Pb5C4Ge (I-4)

Pb5C4Ge was derived from Si5C4Ge (I-4; itself made from SiC by substitution) by replacing Si by Pb.

The DFT code relaxed the cell in r2SCAN, with the DFT code's soft PAW datasets, plane waves to 500 eV, Gaussian smearing of 0.1 eV. A copy was also relaxed with the hybrid HSE06 and PBEsol.

Computing times, on virtual CPUs of a shared AMD EPYC server
Method | k-points | One run
r2SCAN | 8×8×8 | 2.7 min on 1 CPU
PBEsol | 8×8×8 | 95 s on 1 CPU
r2SCAN+rVV10 | 8×8×8 | 85 s on 1 CPU
HSE06 | 8×8×8 | 70 s on 16 CPUs
One run is the wall time to compute the 10-atom cell from scratch, at fixed geometry with those k-points, plus any analysis of its bands, orbitals and charges, which differs between methods.

The formation energy's elemental references include diamond-cubic C. HSE06 tends to make a metal's bands too wide and its moments too large, so a GGA is often nearer to measurement. The density of states is a broadened average over interpolated bands, and can be 20% or more from the value at the Fermi level itself.

Formation energy (eV/atom): r2SCAN gives 1.202, HSE06 gives 1.333, PBEsol gives 1.292
Volume per atom (Å³): r2SCAN gives 20.87, HSE06 gives 20.41, PBEsol gives 20.54
Bulk modulus (GPa): PBEsol gives 78
Density of states at E_F (states/eV per atom): r2SCAN gives 0.03, HSE06 gives 0.02, PBEsol gives 0.04

It has no band gap in r2SCAN. It has none in HSE06 either.

At 0 K, PBEsol finds no imaginary vibration at the zone centre. In r2SCAN it is unstable against its elements.

The crystal is tetragonal (I-4). Its primitive cell in JSON:
{"lattice_angstrom": [[-4.3456, 4.3456, 2.7627], [4.3456, -4.3456, 2.7627], [4.3456, 4.3456, -2.7627]], "species": ["C", "C", "C", "C", "Pb", "Pb", "Pb", "Pb", "Pb", "Ge"], "fractional": [[0.8971, 0.6878, 0.592], [0.3122, 0.9043, 0.2093], [0.695, 0.1029, 0.7907], [0.0957, 0.305, 0.408], [0.25, 0.75, 0.5], [0.6727, 0.0019, 0.1064], [0.9981, 0.1045, 0.6708], [0.4337, 0.3273, 0.3292], [0.8955, 0.5663, 0.8936], [0.5, 0.5, 0.0]]}